Relaxed structures: HfGeO4

In HfGeO4, every Ge atom was replaced by Si, Ti, Zr or W. Each began in the structure of HfGeO4, and the atoms and the lattice relaxed within its symmetry.

HfSiO4 (P-4m2), unstable to distortion according to a learned potential, relaxed in PBE (VASP):
{"group": "P-4m2", "cell": {"a": 3.326, "c": 5.628}, "sites": [["Hf", "1a", 0, 0, 0], ["O", "2g", 0, 0.5, 0.178], ["O", "2g", 0, 0.5, 0.6288], ["Si", "1c", 0.5, 0.5, 0.5]]}
